Relaxed structures: NaAg2InCl6

In NaAg2InCl6, every In atom was replaced by Al, Sc, Ga or Y. Each began in the structure of NaAg2InCl6, and the atoms and the lattice relaxed within its symmetry.

NaAg2InCl6 (R3), relaxed in PBEsol (GPAW):
{"group": "R3", "cell": {"a": 6.733, "c": 18.021}, "sites": [["Ag", "3a", 0, 0, 0.198], ["Ag", "3a", 0, 0, 0.7113], ["Cl", "9b", 0.0281, 0.3405, 0.1002], ["Cl", "9b", 0.041, 0.6742, 0.2624], ["In", "3a", 0, 0, 0.509], ["Na", "3a", 0, 0, 0.9992]]}

NaAg2InCl6 (R3), relaxed in optB88-vdW (VASP):
{"group": "R3", "cell": {"a": 6.846, "c": 17.872}, "sites": [["Ag", "3a", 0, 0, 0.2793], ["Ag", "3a", 0, 0, 0.7943], ["Cl", "9b", 0.0068, 0.3698, 0.2369], ["Cl", "9b", 0.0389, 0.6732, 0.0725], ["In", "3a", 0, 0, 0.4923], ["Na", "3a", 0, 0, 0.0006]]}

NaAg2ScCl6 (R3), relaxed in PBEsol (GPAW):
{"group": "R3", "cell": {"a": 6.677, "c": 17.986}, "sites": [["Ag", "3a", 0, 0, 0.2013], ["Ag", "3a", 0, 0, 0.7092], ["Cl", "9b", 0.0019, 0.7059, 0.5937], ["Cl", "9b", 0.0321, 0.3466, 0.1003], ["Na", "3a", 0, 0, 0.0036], ["Sc", "3a", 0, 0, 0.5093]]}

NaAg2YCl6 (R3), relaxed in optB88-vdW (VASP):
{"group": "R3", "cell": {"a": 6.862, "c": 18.448}, "sites": [["Ag", "3a", 0, 0, 0.2048], ["Ag", "3a", 0, 0, 0.7086], ["Cl", "9b", 0.0034, 0.3589, 0.7642], ["Cl", "9b", 0.0077, 0.6987, 0.5961], ["Na", "3a", 0, 0, 0.0035], ["Y", "3a", 0, 0, 0.5076]]}

NaAg2YCl6 (R3), relaxed in r2SCAN (GPAW):
{"group": "R3", "cell": {"a": 6.852, "c": 18.652}, "sites": [["Ag", "3a", 0, 0, 0.2946], ["Ag", "3a", 0, 0, 0.7993], ["Cl", "9b", 0.0231, 0.3368, 0.5675], ["Cl", "9b", 0.0312, 0.6694, 0.0701], ["Na", "3a", 0, 0, 0.9963], ["Y", "3a", 0, 0, 0.4918]]}

NaAg2GaCl6 (R3), held on the lattice of NaAg2InCl6, relaxed in PBEsol (GPAW):
{"group": "R3", "cell": {"a": 6.733, "c": 18.021}, "sites": [["Ag", "3a", 0, 0, 0.2849], ["Ag", "3a", 0, 0, 0.8021], ["Cl", "9b", 0.006, 0.7195, 0.4088], ["Cl", "9b", 0.0155, 0.3051, 0.5635], ["Ga", "3a", 0, 0, 0.4894], ["Na", "3a", 0, 0, 0.0014]]}
